Relaxed structures: MoAl

In MoAl, every Mo atom was replaced by Ti, Nb, Ta or W. Each began in the structure of MoAl, and the atoms and the lattice relaxed within its symmetry.

MoAl (Cmmm), relaxed in revTPSS (VASP):
{"group": "Cmmm", "cell": {"a": 3.267, "b": 4.336, "c": 4.252}, "sites": [["Al", "2a", 0, 0, 0], ["Mo", "2c", 0, 0.5, 0.5]]}

MoAl (Cmmm), relaxed in rev-vdW-DF2 (CP2K):
{"group": "Cmmm", "cell": {"a": 3.285, "b": 4.361, "c": 4.281}, "sites": [["Al", "2a", 0, 0, 0], ["Mo", "2c", 0, 0.5, 0.5]]}

TiAl (Cmmm), relaxed in r2SCAN (VASP):
{"group": "Cmmm", "cell": {"a": 3.976, "b": 3.978, "c": 4.062}, "sites": [["Al", "2a", 0, 0, 0], ["Ti", "2c", 0, 0.5, 0.5]]}

TiAl (started in Cmmm), relaxed in PBEsol (VASP) (doubtful: it relaxed to a cell whose proportions differ from the given one's by over 8%):
{"group": "P4/mmm", "cell": {"a": 2.794, "c": 4.039}, "sites": [["Al", "1a", 0, 0, 0], ["Ti", "1d", 0.5, 0.5, 0.5]]}

TiAl (started in Cmmm), relaxed in revTPSS (VASP):
{"group": "P4/mmm", "cell": {"a": 2.804, "c": 4.039}, "sites": [["Al", "1a", 0, 0, 0], ["Ti", "1d", 0.5, 0.5, 0.5]]}

TiAl (started in Cmmm), relaxed in rev-vdW-DF2 (CP2K):
{"group": "P4/mmm", "cell": {"a": 2.811, "c": 4.079}, "sites": [["Al", "1a", 0, 0, 0], ["Ti", "1d", 0.5, 0.5, 0.5]]}

NbAl (Cmmm), relaxed in revTPSS (VASP):
{"group": "Cmmm", "cell": {"a": 3.692, "b": 4.242, "c": 4.218}, "sites": [["Al", "2a", 0, 0, 0], ["Nb", "2c", 0, 0.5, 0.5]]}

NbAl (Cmmm), relaxed in rev-vdW-DF2 (CP2K):
{"group": "Cmmm", "cell": {"a": 3.712, "b": 4.267, "c": 4.26}, "sites": [["Al", "2a", 0, 0, 0], ["Nb", "2c", 0, 0.5, 0.5]]}

TaAl (Cmmm), relaxed in revTPSS (VASP):
{"group": "Cmmm", "cell": {"a": 3.718, "b": 4.199, "c": 4.199}, "sites": [["Al", "2a", 0, 0, 0], ["Ta", "2c", 0, 0.5, 0.5]]}

TaAl (Cmmm), relaxed in rev-vdW-DF2 (CP2K):
{"group": "Cmmm", "cell": {"a": 3.764, "b": 4.202, "c": 4.217}, "sites": [["Al", "2a", 0, 0, 0], ["Ta", "2c", 0, 0.5, 0.5]]}

WAl (Cmmm), unstable to distortion according to a learned potential, relaxed in r2SCAN (VASP):
{"group": "Cmmm", "cell": {"a": 3.263, "b": 4.361, "c": 4.269}, "sites": [["Al", "2a", 0, 0, 0], ["W", "2c", 0, 0.5, 0.5]]}

WAl (Cmmm), unstable to distortion according to a learned potential, relaxed in revTPSS (VASP):
{"group": "Cmmm", "cell": {"a": 3.252, "b": 4.365, "c": 4.262}, "sites": [["Al", "2a", 0, 0, 0], ["W", "2c", 0, 0.5, 0.5]]}

WAl (Cmmm), unstable to distortion according to a learned potential, relaxed in rev-vdW-DF2 (CP2K):
{"group": "Cmmm", "cell": {"a": 3.268, "b": 4.379, "c": 4.286}, "sites": [["Al", "2a", 0, 0, 0], ["W", "2c", 0, 0.5, 0.5]]}

TiAl (Cmmm), held on the lattice of MoAl, relaxed in r2SCAN (VASP):
{"group": "Cmmm", "cell": {"a": 3.279, "b": 4.336, "c": 4.257}, "sites": [["Al", "2a", 0, 0, 0], ["Ti", "2c", 0, 0.5, 0.5]]}

TiAl (Cmmm), held on the lattice of MoAl, relaxed in PBEsol (VASP):
{"group": "Cmmm", "cell": {"a": 3.26, "b": 4.323, "c": 4.244}, "sites": [["Al", "2a", 0, 0, 0], ["Ti", "2c", 0, 0.5, 0.5]]}

TiAl (Cmmm), held on the lattice of MoAl, relaxed in revTPSS (VASP):
{"group": "Cmmm", "cell": {"a": 3.267, "b": 4.336, "c": 4.252}, "sites": [["Al", "2a", 0, 0, 0], ["Ti", "2c", 0, 0.5, 0.5]]}

TiAl (Cmmm), held on the lattice of MoAl, relaxed in rev-vdW-DF2 (CP2K):
{"group": "Cmmm", "cell": {"a": 3.285, "b": 4.361, "c": 4.281}, "sites": [["Al", "2a", 0, 0, 0], ["Ti", "2c", 0, 0.5, 0.5]]}
